Relaxed structures from a DFT study of C on Hf's site in HfZrO4 (Cmmm)

They can include metastable forms and reference structures, such as a clean host or a free molecule. Learned potentials proposed many of the starting structures, and made any amorphous part.

A periodic cell (CHf23O96Zr24, charge +4), relaxed in r2SCAN:
144
Lattice="-13.71 0 0 -6.855 -6.8707 9.7154 -6.855 6.8707 9.7154" pbc="T T T"
O -4.731 -0.003 0.017
O -11.745 -0.174 0.277
O -13.016 0.007 0.802
Zr -10.082 -0.019 1.728
Zr -3.397 -0.006 1.652
O -15.677 0.029 3.189
O -11.581 0.037 3.248
Hf -6.785 -0.013 3.232
O -4.694 -0.013 3.191
O -8.858 -0.016 3.339
Hf -13.622 -0.117 3.436
Zr -6.847 3.404 4.845
Zr -6.842 -3.427 4.855
O -10.275 -2.118 4.865
O -3.438 -2.111 4.872
O -13.66 -1.34 4.921
O -6.797 -1.332 4.866
Zr -17.072 0.001 4.885
Zr -10.269 -0.005 4.918
O -13.68 1.296 4.878
O -6.799 1.315 4.865
O -10.266 2.106 4.873
O -3.44 2.106 4.862
Zr -13.721 3.416 4.854
Hf -6.826 -0.014 6.442
O -15.068 -3.451 6.483
O -8.19 -3.481 6.495
O -5.539 -3.541 6.528
Hf -17.15 -3.448 6.483
O -12.372 -3.446 6.471
Hf -10.29 -3.443 6.47
O -15.761 -0.008 6.476
O -11.612 -0.001 6.508
O -8.898 -0.008 6.496
O -4.744 -0.002 6.458
Hf -17.146 3.435 6.48
O -15.058 3.438 6.466
O -12.376 3.432 6.459
Hf -10.294 3.443 6.467
O -8.197 3.504 6.474
O -5.535 3.551 6.507
Hf -13.682 0.026 6.568
O -13.695 -5.575 8.084
O -17.19 -4.799 8.113
O -10.305 -4.783 8.093
Zr -13.715 -3.452 8.094
Zr -6.897 -3.365 8.119
O -17.168 -2.133 8.1
O -10.247 -2.124 8.1
O -13.705 -1.333 8.103
O -6.847 -1.326 8.122
Zr -17.127 -0.008 8.098
Zr -10.259 -0.002 8.116
O -13.707 1.329 8.119
O -6.853 1.366 8.065
O -17.139 2.113 8.088
O -10.258 2.119 8.086
Zr -13.708 3.439 8.098
Zr -6.899 3.414 8.102
O -17.156 4.768 8.104
O -10.305 4.777 8.096
O -13.691 5.549 8.099
O -7.139 -5.778 8.218
O -7.154 5.772 8.225
Hf -13.707 -6.868 9.715
O -19.259 -3.547 9.738
Hf -17.143 -3.463 9.719
O -15.067 -3.456 9.707
O -12.373 -3.459 9.719
Hf -10.303 -3.447 9.708
O -18.502 0.017 9.687
O -15.796 -0.018 9.714
Hf -13.711 -0.018 9.711
O -11.622 -0.006 9.71
O -8.916 0.02 9.731
Hf -6.856 0.104 9.687
Hf -17.121 3.435 9.719
O -15.052 3.443 9.707
O -12.364 3.446 9.717
Hf -10.291 3.434 9.707
O -8.191 3.442 9.729
O -19.229 3.49 9.68
O -8.194 -3.472 9.759
O -13.727 -5.571 11.339
O -17.094 -4.796 11.329
O -10.249 -4.787 11.312
Zr -13.725 -3.453 11.329
Zr -20.56 -3.182 11.326
O -17.205 -2.134 11.329
O -10.274 -2.121 11.333
O -13.71 -1.339 11.312
O -20.557 -1.235 11.321
Zr -17.167 -0.008 11.306
Zr -10.292 0.002 11.322
O -13.707 1.324 11.307
O -20.557 1.372 11.334
O -17.168 2.108 11.325
O -10.279 2.12 11.341
Zr -20.521 3.42 11.311
Zr -13.709 3.438 11.333
O -10.236 4.78 11.309
O -13.726 5.556 11.336
O -20.373 5.675 11.319
O -17.081 4.752 11.355
O -21.89 -3.517 12.895
O -19.248 -3.547 12.897
Hf -17.14 -3.465 12.95
O -12.363 -3.458 12.943
Hf -10.284 -3.445 12.941
O -18.512 0.017 12.934
O -15.8 -0.01 12.91
Hf -13.724 -0.002 12.854
Hf -10.271 3.443 12.946
O -21.879 3.559 12.921
O -15.059 -3.446 12.958
O -22.657 0.007 12.954
O -11.645 -0.004 12.951
Hf -20.573 0.056 12.997
Hf -17.125 3.418 12.958
O -15.04 3.418 12.968
O -19.22 3.451 12.963
O -12.354 3.454 12.952
O -17.178 -2.123 14.54
O -20.6 -1.33 14.538
O -13.736 -1.329 14.508
Zr -17.117 -0.011 14.509
Zr -10.314 -0.007 14.531
O -13.732 1.314 14.522
O -23.974 -2.116 14.553
O -20.625 1.32 14.595
O -23.973 2.108 14.559
O -17.14 2.1 14.573
Zr -20.572 3.388 14.584
Hf -13.733 -0.015 15.977
O -18.55 -0.012 16.108
O -22.707 -0.018 16.23
Hf -20.63 -0.044 16.201
O -15.836 -0.016 16.166
O -11.704 -0.015 16.204
Zr -17.337 -0.002 17.692
Zr -24.016 -0.018 17.77
C -14.497 0.005 18.449
O -15.547 0.015 19.195
O -22.686 -0.013 19.402

A periodic cell (CHf23O96Zr24, charge -2), relaxed in r2SCAN:
144
Lattice="-13.71 0 0 -6.855 -6.8707 9.7154 -6.855 6.8707 9.7154" pbc="T T T"
Hf -6.876 0.004 0.012
C -12.307 0.597 1.011
Zr -3.367 -0.002 1.565
Zr -10.293 -0.002 1.7
O -15.745 0.09 3.225
Hf -13.662 -0.11 3.265
O -8.93 0.028 3.261
Hf -6.818 0.008 3.253
O -4.763 0.01 3.263
O -11.616 -0.034 3.469
O -17.088 -2.095 4.838
O -6.865 -1.306 4.844
Zr -17.103 0.019 4.827
O -10.277 -2.113 4.863
O -13.736 -1.337 4.888
Zr -10.215 0.006 4.909
O -13.714 1.322 4.901
O -6.864 1.326 4.853
O -17.11 2.129 4.869
O -10.273 2.122 4.866
Zr -13.717 3.4 4.853
O -8.221 -3.316 6.448
O -5.49 -3.332 6.443
O -5.492 3.376 6.448
Hf -17.147 -3.397 6.469
O -15.058 -3.435 6.488
O -12.365 -3.436 6.479
Hf -10.272 -3.418 6.484
O -15.778 0.01 6.491
Hf -13.695 0.013 6.499
O -11.616 0.001 6.512
Hf -6.828 -0.003 6.489
O -4.745 0.01 6.46
O -12.374 3.433 6.476
Hf -10.277 3.438 6.485
O -8.22 3.383 6.459
Hf -17.155 3.456 6.477
O -15.062 3.451 6.484
O -8.909 0.003 6.551
O -6.922 -5.375 7.799
O -6.827 5.434 7.878
O -13.74 -5.552 8.093
O -17.129 -4.728 8.089
O -10.273 -4.742 8.086
Zr -6.859 -3.471 8.086
Zr -13.702 -3.438 8.092
O -17.116 -2.087 8.1
O -10.295 -2.107 8.118
O -13.706 -1.324 8.112
O -6.835 -1.286 8.106
Zr -17.134 0.022 8.088
Zr -10.28 0.004 8.121
O -13.712 1.327 8.116
O -6.829 1.324 8.086
O -17.121 2.135 8.1
O -10.302 2.116 8.111
Zr -13.714 3.437 8.104
Zr -6.859 3.515 8.107
O -17.199 4.793 8.118
O -10.288 4.75 8.094
O -13.737 5.541 8.107
O -18.755 -6.5 9.53
O -9.043 -6.861 9.722
Hf -10.274 -3.45 9.717
O -19.194 -3.393 9.71
Hf -17.118 -3.402 9.716
O -15.046 -3.422 9.718
O -12.359 -3.442 9.717
O -8.197 -3.42 9.742
O -18.472 0.016 9.72
O -15.793 0.006 9.722
Hf -13.714 -0.003 9.739
O -11.631 -0.001 9.736
O -8.931 0.005 9.737
Hf -6.845 0.054 9.679
O -19.219 3.407 9.727
Hf -17.156 3.445 9.722
O -12.369 3.449 9.719
O -8.213 3.412 9.723
O -15.07 3.457 9.719
Hf -10.276 3.453 9.72
O -15.85 6.861 9.714
O -20.228 -5.615 11.067
O -13.729 -5.54 11.33
O -17.115 -4.743 11.326
O -10.304 -4.748 11.337
Zr -13.698 -3.434 11.344
Zr -20.54 -3.332 11.304
O -17.138 -2.1 11.344
O -10.275 -2.111 11.342
O -20.549 -1.322 11.339
O -13.711 -1.325 11.335
Zr -17.137 0.016 11.348
Zr -10.28 0.002 11.345
O -20.565 1.297 11.35
O -13.719 1.332 11.331
O -17.124 2.126 11.338
O -10.301 2.11 11.332
Zr -13.714 3.443 11.344
Zr -20.573 3.459 11.333
O -17.221 4.779 11.335
O -13.732 5.555 11.338
O -10.275 4.75 11.356
O -20.558 5.397 11.611
O -21.891 -3.512 12.902
O -19.217 -3.466 12.942
O -15.057 -3.439 12.946
Hf -10.282 -3.448 12.948
O -15.072 3.463 12.941
O -12.354 -3.451 12.954
Hf -17.126 -3.436 12.965
O -22.646 0.002 12.956
Hf -20.566 0.03 12.962
O -18.494 0.004 12.955
O -15.805 0.004 12.957
Hf -13.727 0.005 12.987
O -11.63 0.007 12.952
O -21.93 3.341 12.987
O -19.212 3.344 12.999
Hf -17.155 3.435 12.975
Hf -10.284 3.428 12.954
O -12.367 3.455 12.952
O -13.71 -1.335 14.528
O -13.719 1.352 14.522
Zr -13.716 -3.42 14.592
O -23.972 -2.106 14.563
O -17.156 -2.115 14.57
O -20.586 -1.341 14.566
Zr -17.153 0.001 14.601
Zr -10.303 0.011 14.564
O -20.582 1.302 14.601
O -17.123 2.117 14.585
O -10.301 2.12 14.591
Zr -20.578 3.407 14.573
Zr -13.723 3.427 14.582
O -22.664 0.004 16.213
Hf -20.541 -0.029 16.203
O -18.505 -0.002 16.187
O -15.815 -0.025 16.165
O -11.614 0.012 16.164
Hf -13.724 -0.003 16.278
Zr -23.988 0.039 17.769
Zr -17.058 0.005 17.864
O -18.529 -0.001 19.428

A periodic cell (CHf23O96Zr24, charge -1, atomic moments summing to 0.7 μB), relaxed in r2SCAN:
144
Lattice="-13.71 0 0 -6.855 -6.8707 9.7154 -6.855 6.8707 9.7154" pbc="T T T"
Hf -6.835 -0.001 0
Zr -10.324 0.001 1.563
Zr -3.429 0.033 1.654
Hf -13.718 -0.036 3.15
Hf -6.877 -0.015 3.239
O -4.76 0.01 3.227
O -15.794 0.062 3.242
O -11.65 0.096 3.212
O -8.925 -0.006 3.257
O -10.3 -2.104 4.845
O -13.715 -1.303 4.808
Zr -10.291 0.013 4.826
O -6.845 1.316 4.841
O -3.42 2.117 4.848
O -3.442 -2.106 4.862
O -6.833 -1.335 4.866
Zr -17.136 0.01 4.868
O -13.723 1.333 4.867
O -10.299 2.122 4.858
Zr -13.706 3.409 4.854
Zr -6.853 3.436 4.879
Hf -13.708 0.01 6.446
O -8.217 3.351 6.45
O -8.206 -3.46 6.49
O -5.528 -3.525 6.526
Hf -17.138 -3.446 6.484
O -15.063 -3.431 6.469
O -12.372 -3.42 6.473
Hf -10.297 -3.418 6.471
O -15.794 -0.003 6.478
O -11.634 0.006 6.468
O -8.946 0.008 6.462
Hf -6.864 0.023 6.47
O -4.774 0.009 6.477
Hf -17.143 3.426 6.481
O -15.051 3.434 6.47
O -12.362 3.438 6.476
Hf -10.273 3.442 6.474
O -5.494 3.353 6.455
O -6.875 5.414 7.849
O -13.682 -5.548 8.095
O -17.106 -4.742 8.101
O -10.309 -4.726 8.1
Zr -13.723 -3.43 8.087
Zr -6.883 -3.387 8.118
O -17.152 -2.108 8.088
O -10.304 -2.089 8.081
O -13.715 -1.321 8.085
O -6.866 -1.327 8.089
Zr -17.142 0.002 8.1
Zr -10.29 0.019 8.085
O -13.711 1.319 8.094
O -6.86 1.295 8.092
O -17.121 2.108 8.106
O -10.303 2.128 8.099
Zr -13.71 3.429 8.097
Zr -6.853 3.472 8.107
O -17.138 4.749 8.079
O -10.239 4.785 8.1
O -13.683 5.543 8.097
O -7.135 -5.564 8.516
O -18.355 -6.861 9.715
O -8.807 -6.626 9.716
C -7.502 -6.16 9.716
O -19.228 -3.411 9.716
Hf -17.144 -3.436 9.715
O -15.062 -3.419 9.715
O -12.383 -3.409 9.715
Hf -10.312 -3.395 9.715
O -8.242 -3.302 9.716
O -18.49 -0.009 9.715
O -15.793 -0.012 9.715
Hf -13.71 -0.011 9.714
O -11.632 0.002 9.715
O -8.949 0.004 9.715
Hf -6.868 0.036 9.715
O -19.211 3.411 9.715
O -15.054 3.443 9.715
O -12.359 3.444 9.716
O -8.205 3.403 9.715
Hf -17.145 3.453 9.715
Hf -10.273 3.454 9.715
O -11.566 6.85 9.715
O -15.73 6.863 9.715
O -20.844 -5.566 10.92
O -13.682 -5.548 11.336
O -17.105 -4.742 11.329
O -10.309 -4.726 11.331
Zr -20.594 -3.385 11.313
Zr -13.724 -3.43 11.343
O -17.151 -2.108 11.342
O -10.304 -2.089 11.35
O -20.576 -1.326 11.343
O -13.714 -1.321 11.345
Zr -17.142 0.002 11.331
Zr -10.29 0.019 11.345
O -20.57 1.295 11.339
O -13.712 1.319 11.336
O -17.12 2.108 11.325
O -10.303 2.128 11.331
Zr -13.71 3.429 11.334
Zr -20.564 3.472 11.323
O -10.239 4.785 11.331
O -13.684 5.543 11.333
O -17.138 4.749 11.351
O -20.584 5.413 11.582
O -21.916 -3.458 12.941
O -19.238 -3.525 12.905
Hf -17.138 -3.445 12.947
Hf -17.143 3.427 12.949
O -15.063 -3.431 12.962
O -12.372 -3.42 12.958
Hf -10.297 -3.418 12.959
O -22.656 0.009 12.969
Hf -20.573 0.024 12.961
O -18.484 0.01 12.953
O -15.794 -0.003 12.953
Hf -13.707 0.01 12.982
O -11.634 0.006 12.963
O -21.928 3.351 12.981
O -19.205 3.353 12.975
O -15.051 3.433 12.96
O -12.362 3.438 12.954
Hf -10.273 3.442 12.956
O -17.151 -2.105 14.569
O -10.3 -2.104 14.586
O -20.542 -1.334 14.564
O -13.716 -1.303 14.622
Zr -24 0.013 14.604
Zr -17.136 0.011 14.562
O -20.554 1.317 14.59
O -13.722 1.332 14.563
O -17.13 2.117 14.582
O -10.299 2.122 14.573
Zr -20.563 3.438 14.552
Zr -13.706 3.408 14.577
O -22.635 -0.005 16.174
Hf -20.586 -0.014 16.192
O -18.469 0.011 16.203
O -15.793 0.064 16.189
O -11.65 0.096 16.219
Hf -13.717 -0.039 16.277
Zr -17.138 0.033 17.777
Zr -24.034 0.001 17.868

A periodic cell (CHf23O96Zr24, charge +3, atomic moments summing to 0.8 μB), relaxed in r2SCAN:
144
Lattice="-13.71 0 0 -6.855 -6.8707 9.7154 -6.855 6.8707 9.7154" pbc="T T T"
O -4.704 -0.005 0.018
O -11.78 0.234 0.359
Zr -10.037 0 1.733
Zr -3.334 -0.012 1.651
O -11.537 0.018 3.234
Hf -6.757 0.001 3.224
O -4.675 -0.013 3.171
O -15.701 0.143 3.217
Hf -13.59 -0.138 3.269
O -8.837 0.009 3.346
Zr -6.847 -3.415 4.843
O -3.423 -2.104 4.848
O -6.787 -1.325 4.85
Zr -13.712 3.389 4.839
O -10.274 -2.112 4.858
O -13.664 -1.337 4.852
Zr -17.059 0.018 4.865
Zr -10.271 0.005 4.915
O -13.674 1.308 4.871
O -6.782 1.319 4.861
O -10.261 2.12 4.869
O -3.457 2.127 4.877
Zr -6.839 3.408 4.85
Hf -6.821 -0.021 6.446
O -4.743 -0.001 6.449
O -15.07 -3.45 6.481
O -8.191 -3.458 6.481
O -5.538 -3.511 6.518
Hf -17.148 -3.421 6.475
O -12.362 -3.445 6.476
Hf -10.289 -3.436 6.466
O -15.762 -0.004 6.471
Hf -13.682 0.016 6.476
O -11.607 -0.01 6.499
O -8.892 -0.002 6.492
O -12.37 3.449 6.456
Hf -17.147 3.469 6.472
O -15.063 3.461 6.462
Hf -10.289 3.458 6.464
O -8.19 3.523 6.478
O -5.533 3.576 6.508
O -13.685 -5.58 8.074
O -17.173 -4.774 8.103
O -10.297 -4.78 8.081
Zr -13.708 -3.447 8.083
Zr -6.894 -3.361 8.108
O -17.156 -2.112 8.097
O -10.245 -2.121 8.097
O -13.701 -1.334 8.075
O -6.849 -1.323 8.112
Zr -17.131 0.01 8.08
Zr -10.258 0.001 8.105
O -13.701 1.323 8.078
O -6.835 1.364 8.058
O -17.15 2.137 8.077
O -10.277 2.123 8.075
Zr -13.712 3.429 8.087
Zr -6.887 3.4 8.118
O -17.186 4.809 8.117
O -10.298 4.786 8.097
O -13.683 5.544 8.101
O -7.155 -5.716 8.158
O -7.088 5.837 8.284
O -19.236 -3.492 9.713
O -12.365 -3.455 9.713
Hf -17.127 -3.437 9.718
O -15.056 -3.442 9.699
Hf -10.297 -3.45 9.705
O -18.495 0.02 9.681
O -15.794 -0.002 9.696
Hf -13.707 -0.014 9.663
O -11.62 -0.009 9.7
O -8.917 0.014 9.713
Hf -6.851 0.108 9.709
Hf -10.298 3.433 9.703
O -8.214 3.402 9.69
O -19.242 3.497 9.691
Hf -17.148 3.451 9.711
O -15.065 3.452 9.694
O -12.373 3.452 9.711
O -8.187 -3.475 9.751
O -19.799 -6.233 10.585
O -13.722 -5.563 11.326
O -17.045 -4.767 11.332
O -10.256 -4.788 11.3
Zr -13.717 -3.439 11.323
Zr -20.543 -3.209 11.313
O -17.181 -2.113 11.324
O -10.267 -2.122 11.326
O -20.559 -1.264 11.321
O -13.71 -1.329 11.292
Zr -17.16 0.011 11.295
Zr -10.28 0 11.313
O -20.571 1.327 11.329
O -13.715 1.328 11.279
O -17.15 2.126 11.314
O -10.306 2.113 11.318
Zr -13.727 3.442 11.323
Zr -20.586 3.498 11.337
O -17.121 4.787 11.331
O -10.208 4.771 11.325
O -13.728 5.561 11.33
O -20.728 5.434 11.576
Hf -13.723 0.01 12.831
O -21.886 -3.522 12.88
O -19.229 -3.532 12.888
O -12.358 -3.458 12.934
Hf -10.278 -3.456 12.932
Hf -17.126 -3.449 12.946
O -18.5 0.016 12.926
O -15.794 0.003 12.901
O -11.646 0.005 12.925
O -12.37 3.44 12.939
Hf -10.275 3.414 12.949
O -15.045 -3.433 12.959
O -22.661 0.017 12.955
Hf -20.573 0.084 12.984
O -21.929 3.323 12.997
O -19.218 3.39 12.97
Hf -17.152 3.431 12.954
O -15.053 3.432 12.958
O -17.165 -2.11 14.537
O -10.272 -2.106 14.536
O -20.596 -1.337 14.527
O -13.719 -1.326 14.484
Zr -17.117 -0.002 14.496
Zr -10.325 0.002 14.514
O -13.727 1.318 14.521
O -20.583 1.303 14.615
O -17.127 2.107 14.566
O -10.328 2.104 14.585
Zr -20.571 3.398 14.571
Hf -13.727 -0.023 15.968
O -18.526 -0.018 16.111
Hf -20.606 -0.065 16.179
O -22.699 -0.008 16.207
O -15.822 -0.035 16.16
O -11.694 -0.012 16.201
Zr -23.976 0.023 17.743
Zr -17.31 0.004 17.689
C -14.467 0.069 18.456
O -15.523 0.08 19.196
O -22.675 -0.005 19.385
Hf -20.531 0.004 19.415

A periodic cell (CHf11O48Zr12), relaxed in r2SCAN:
72
Lattice="6.855 -6.8707 0 -6.855 -6.8707 0 0 0 -9.7154" pbc="T T T"
O -1.341 -10.325 -9.678
Hf 3.438 -10.279 -9.706
O 1.354 -10.248 -9.699
O 2.017 -6.867 -9.701
O 4.65 -6.863 -9.705
O 1.354 -3.477 -9.702
O -1.34 -3.408 -9.679
Hf 3.436 -3.446 -9.706
O -5.027 -6.873 -9.449
C -6.087 -6.876 -8.714
O 0.261 -12.645 -8.227
O 0.261 -1.106 -8.225
Zr 0.031 -10.205 -8.117
O -3.398 -8.964 -8.089
O 3.395 -8.982 -8.076
O -0.055 -8.188 -8.086
Zr 3.474 -6.864 -8.142
O -0.051 -5.54 -8.088
O -3.403 -4.766 -8.092
O 3.389 -4.744 -8.078
Zr 0.031 -3.519 -8.116
Zr -3.267 -6.861 -7.989
O -1.332 -10.387 -6.519
Hf -3.424 -10.305 -6.474
O 1.34 -10.323 -6.491
Hf 3.431 -10.296 -6.473
O -4.766 -6.859 -6.466
O 2.072 -6.866 -6.454
O 4.802 -6.857 -6.475
O -1.333 -3.357 -6.52
O 1.341 -3.409 -6.49
O -2.065 -6.861 -6.4
Hf 0.056 -6.86 -6.443
Hf 6.813 -6.85 -6.245
O -3.43 -8.97 -4.864
O 3.437 -8.98 -4.861
O -0.03 -8.181 -4.872
O -0.025 -5.544 -4.868
O -3.434 -4.757 -4.86
O 3.434 -4.749 -4.856
O 0.014 -12.386 -4.821
Zr -0.017 -10.278 -4.84
Zr -3.502 -6.865 -4.829
Zr 3.398 -6.864 -4.833
Zr -0.017 -3.441 -4.844
O 0.011 -1.334 -4.837
O -1.367 -10.238 -3.255
O 1.348 -10.229 -3.271
O 2.053 -6.866 -3.254
O -1.366 -3.487 -3.258
O 1.347 -3.492 -3.273
Hf 3.415 -10.299 -3.234
O -4.786 -6.868 -3.217
O -2.127 -6.862 -3.188
Hf 0.016 -6.862 -3.218
O 4.749 -6.867 -3.24
Hf 3.414 -3.428 -3.234
Hf 6.815 -6.867 -3.039
O 0.03 -12.285 -1.767
O 0.03 -1.443 -1.76
Zr -3.423 -6.864 -1.667
Zr -0.001 -10.356 -1.617
O -3.483 -8.96 -1.585
O 3.436 -8.993 -1.622
O -0.043 -8.166 -1.624
Zr 3.478 -6.864 -1.562
O -0.039 -5.562 -1.623
O -3.487 -4.766 -1.586
O 3.434 -4.735 -1.625
Zr -0.001 -3.373 -1.619
Hf -0.005 -6.866 -0.056
O -2.157 -6.862 0

A periodic cell (CHf11O48Zr12, charge +4), relaxed in r2SCAN:
72
Lattice="6.855 -6.8707 0 -6.855 -6.8707 0 0 0 -9.7154" pbc="T T T"
C 0.735 -12.812 -9.705
O -1.349 -10.251 -9.711
Hf 3.442 -10.278 -9.712
O 1.355 -10.198 -9.711
O -5.003 -6.609 -9.707
O -1.354 -3.58 -9.699
O 0.226 -12.456 -8.542
O -0.076 -1.365 -8.334
Zr 0 -10.206 -8.108
O -3.475 -8.962 -8.109
O 3.449 -8.93 -8.103
O -0.006 -8.174 -8.08
Zr -3.419 -6.855 -8.054
O 0.01 -5.613 -8.076
O -3.468 -4.751 -8.092
O 3.425 -4.797 -8.115
Zr -0.001 -3.546 -8.113
Zr 3.149 -6.866 -7.971
O 4.757 -6.824 -6.598
Hf -0.041 -0.081 -6.598
O -1.345 -10.393 -6.519
O 1.325 -10.336 -6.477
Hf 3.426 -10.301 -6.474
O -4.858 -6.892 -6.513
O -2.156 -6.856 -6.468
O -1.345 -3.427 -6.484
O 1.323 -3.374 -6.482
Hf 3.418 -3.43 -6.481
Hf -0.09 -6.884 -6.433
O 2.026 -6.88 -6.375
O -0.059 -12.493 -4.914
Zr -0.017 -10.313 -4.864
O -3.401 -8.978 -4.855
O 3.443 -8.953 -4.858
O -0.1 -8.224 -4.853
Zr -3.536 -6.867 -4.859
Zr 3.556 -6.859 -4.869
O -0.061 -5.552 -4.851
O -3.444 -4.762 -4.852
O 3.404 -4.762 -4.857
Zr -0.021 -3.472 -4.854
O -0.083 -1.266 -4.913
Hf 6.813 -6.861 -3.368
Hf -0.092 -6.891 -3.274
O 2.032 -6.877 -3.337
O -1.339 -10.428 -3.198
O 1.322 -10.36 -3.238
Hf 3.424 -10.296 -3.238
O -4.876 -6.897 -3.209
O -2.159 -6.86 -3.243
O -1.343 -3.381 -3.223
O 1.32 -3.36 -3.219
Hf 3.416 -3.43 -3.235
O 4.776 -6.84 -3.148
Zr 3.171 -6.866 -1.754
Zr -3.432 -6.852 -1.666
Zr -0.002 -10.22 -1.6
O -3.472 -8.961 -1.607
O 3.452 -8.93 -1.607
O -0.006 -8.182 -1.634
O -0.015 -5.603 -1.636
O 3.435 -4.798 -1.601
O -3.462 -4.75 -1.621
Zr -0.011 -3.546 -1.594
O 0.225 -12.436 -1.124
O -0.176 -1.389 -1.144
O -2.158 -6.882 -0.005
Hf -0.073 -6.874 -0.001
O 2.073 -6.878 -0.012
O 1.338 -3.525 -0.003
Hf 3.417 -3.434 0.001
O -0.737 -0.881 0

A periodic cell (CHf11O48Zr12, charge +4), relaxed in HSE06:
72
Lattice="6.855 -6.8707 0 -6.855 -6.8707 0 0 0 -9.7154" pbc="T T T"
O 1.287 -10.378 -9.66
O -1.327 -10.322 -9.657
Hf 3.408 -10.312 -9.691
O -2.113 -6.836 -9.71
O 2.114 -6.836 -9.706
O -1.338 -3.431 -9.688
Hf 3.415 -3.423 -9.691
O -4.883 -7.061 -9.362
O -6.161 -6.914 -8.87
O 0.234 -1.209 -8.162
Zr -0.01 -10.026 -8.078
O 3.412 -8.946 -8.101
O -0.023 -8.082 -8.079
Zr 3.41 -6.86 -8.069
O -0.006 -5.496 -8.07
O -3.382 -4.769 -8.068
O 3.42 -4.778 -8.1
Zr 0.023 -3.458 -8.105
O -3.33 -8.973 -8.049
Zr -3.242 -6.864 -7.974
O 4.864 -6.827 -6.557
O -1.297 -10.393 -6.494
Hf -3.417 -10.308 -6.457
O 1.316 -10.346 -6.509
Hf 3.437 -10.295 -6.462
O -4.73 -6.816 -6.45
O 2.144 -6.845 -6.515
O 1.33 -3.4 -6.461
O -1.304 -3.297 -6.484
Hf 0.056 -6.786 -6.411
Hf 0.075 -0.087 -6.391
O -2.035 -6.843 -6.349
O 0.016 -12.422 -4.889
O 0.017 -8.188 -4.86
Zr 3.515 -6.857 -4.885
Zr 0.004 -10.28 -4.841
O -3.399 -8.959 -4.843
O 3.379 -8.955 -4.846
Zr -3.445 -6.856 -4.809
O 0.003 -5.517 -4.8
O -3.398 -4.751 -4.833
O 3.404 -4.764 -4.828
Zr -0.001 -3.457 -4.835
O 0.022 -1.286 -4.848
Hf 0.014 -13.668 -3.334
O 2.065 -6.866 -3.315
O 1.287 -10.412 -3.176
O -1.325 -10.336 -3.204
Hf 3.401 -10.29 -3.217
O -4.816 -6.856 -3.169
O -2.122 -6.871 -3.158
Hf -0.033 -6.9 -3.237
O 4.751 -6.856 -3.243
O -1.344 -3.36 -3.214
Hf 3.408 -3.418 -3.217
O 1.296 -3.295 -3.189
Zr 3.247 -6.858 -1.723
Zr -0.044 -10.226 -1.562
O 3.372 -8.954 -1.592
O -3.418 -8.95 -1.582
O 0.021 -8.184 -1.57
Zr -3.415 -6.87 -1.617
O 0.011 -5.505 -1.64
O -3.462 -4.78 -1.585
O 3.398 -4.766 -1.605
Zr -0.051 -3.454 -1.594
O -0.294 -12.641 -1.425
O -0.319 -1.078 -1.437
C 6.046 -6.862 -0.927
O 4.999 -6.848 -0.202
Hf 0.001 -6.757 -0.006
O 1.313 -3.4 -0.012

A periodic cell (CHf11O48Zr12, charge +3, net moment 1 μB), relaxed in HSE06:
72
Lattice="6.855 -6.8707 0 -6.855 -6.8707 0 0 0 -9.7154" pbc="T T T"
O -1.34 -10.323 -9.668
O 1.296 -10.338 -9.682
Hf 3.413 -10.308 -9.693
O 2.142 -6.851 -9.709
Hf 0.029 -6.777 -9.711
O 1.301 -3.414 -9.708
Hf 3.39 -3.43 -9.7
O -4.939 -6.631 -9.331
O -6.064 -6.217 -8.84
Zr -0.011 -10.063 -8.088
O -3.409 -8.955 -8.078
O 3.454 -8.959 -8.086
O -0.017 -8.123 -8.074
Zr 3.463 -6.871 -8.072
O -0.029 -5.562 -8.08
O -3.37 -4.772 -8.077
O 3.434 -4.777 -8.114
Zr -0.039 -3.401 -8.072
Zr -3.187 -6.866 -7.967
O -0.178 -1.472 -7.897
Hf 0.096 -0.132 -6.578
O -1.321 -10.386 -6.507
O 1.306 -10.384 -6.518
O -4.697 -6.857 -6.48
O 2.167 -6.858 -6.532
O 4.842 -6.737 -6.534
Hf -3.421 -3.46 -6.452
Hf 3.407 -3.451 -6.463
Hf 0.08 -6.775 -6.42
O -1.352 -3.538 -6.391
O 1.33 -3.505 -6.447
O -2.023 -6.843 -6.343
O 0.014 -12.431 -4.869
Zr -0.008 -10.337 -4.851
O -3.42 -8.963 -4.858
O 3.401 -8.959 -4.865
O 0.029 -8.216 -4.88
Zr 3.537 -6.849 -4.89
O 0.031 -1.329 -4.942
Zr -3.472 -6.859 -4.826
O 0.043 -5.558 -4.774
O -3.462 -4.763 -4.804
O 3.404 -4.756 -4.815
Zr -0.004 -3.478 -4.835
Hf -6.836 -6.885 -3.42
Hf -0.006 -6.964 -3.251
O 2.082 -6.89 -3.305
O 4.763 -6.905 -3.254
O 1.291 -10.365 -3.185
Hf -3.457 -10.267 -3.22
O -1.344 -10.296 -3.213
Hf 3.403 -10.268 -3.22
O -4.8 -6.887 -3.184
O -2.107 -6.878 -3.182
O -1.345 -3.364 -3.199
O 1.298 -3.293 -3.175
Zr 3.275 -6.853 -1.725
Zr -0.048 -10.257 -1.582
O -3.462 -8.926 -1.564
O 3.391 -8.947 -1.585
O 0.011 -8.212 -1.568
Zr -3.376 -6.842 -1.649
O 0.028 -5.538 -1.645
O -3.473 -4.77 -1.599
O 3.391 -4.756 -1.622
Zr -0.038 -3.502 -1.577
O -0.311 -12.597 -1.53
O -0.245 -1.021 -1.399
C 6.084 -6.803 -0.964
O 5.039 -6.783 -0.231
O -2.106 -6.859 -0.01
O -1.359 -3.491 -0.012
